Crystal record: U2CoPtSn (Pmc21)

U2CoPtSn was built from U2Co2Sn (P4/mbm) by replacing 50% of the Co by Pt in an ordered pattern.

Our DFT code relaxed the cell in PBEsol, with our DFT code's soft PAW datasets, plane waves to 420 eV, Gaussian smearing of 0.1 eV. A copy was also relaxed with the machine-learned potential SevenNet-0.

Computing times, on virtual CPUs of a shared AMD EPYC server
Method | k-points | One run
PBEsol (our DFT code) | 4×4×9 | 98 s on 8 CPUs
r2SCAN+SOC (VASP) | 4×4×9 | not given
MS0 (VASP) | 4×4×9 | not given
SevenNet-0 | n/a | under 1 s on 1 CPU
One run is the wall time to compute the 10-atom cell from scratch, at fixed geometry with those k-points, plus any analysis of its bands, orbitals and charges, which differs between methods.

A machine-learned potential finds that this structure, once disturbed, distorts and gains at least 6 meV per atom. In compounds of U, Np and Pu the orbital moment opposes the spin and is usually the larger, so a spin moment doesn't compare with a measured moment. Several 5f metals to which DFT gives moments, such as δ-Pu and UAl2, really have no magnetic order. Spin-orbit coupling is strong in a 5f shell, and a method leaves it out unless its name or settings say otherwise. PBEsol: Without a Hubbard U, the 5f levels lie too near the Fermi level, and PBEsol's volumes for magnetic 5f compounds are typically 4 to 5% below the measured ones. Bulk U2CoPtSn was computed with parallel spins. At its relaxed geometry under PBEsol, the lower of two antiparallel starts ends within 15 meV per magnetic atom, so the true order is left open.

data_U2CoPtSn
_symmetry_space_group_name_H-M 'Pmc21'
_symmetry_Int_Tables_number 26
_cell_length_a 3.341
_cell_length_b 7.456
_cell_length_c 7.684
_cell_angle_alpha 90
_cell_angle_beta 90
_cell_angle_gamma 90
loop_
_atom_site_label
_atom_site_fract_x
_atom_site_fract_y
_atom_site_fract_z
Pt1 0 0.1333 0.1261
Co1 0 0.5879 0.3973
Sn1 0 0.2372 0.481
U1 0.5 0.112 0.8175
U2 0.5 0.4553 0.1782

At 0 K, SevenNet-0 finds it unstable, with imaginary vibration in a supercell of 40 atoms (down to 33i cm⁻¹).

Formation energy (eV/atom): PBEsol gives −0.291, SevenNet-0 gives −0.446
Spin moment per atom (μB): PBEsol gives 0.49
Volume per atom (Å³): PBEsol gives 19.14, SevenNet-0 gives 19.51
Bulk modulus (GPa): SevenNet-0 gives 127

It has no band gap in PBEsol, and the states at the Fermi level are mainly U f. rVV10 in our DFT code disagrees on the spin moment per atom, giving 0.66 μB. The hybrid HSEsol in our DFT code has no result, as its electronic state failed the program's own checks. The hybrid HSE06 in our DFT code has no result, as its electronic state failed the program's own checks.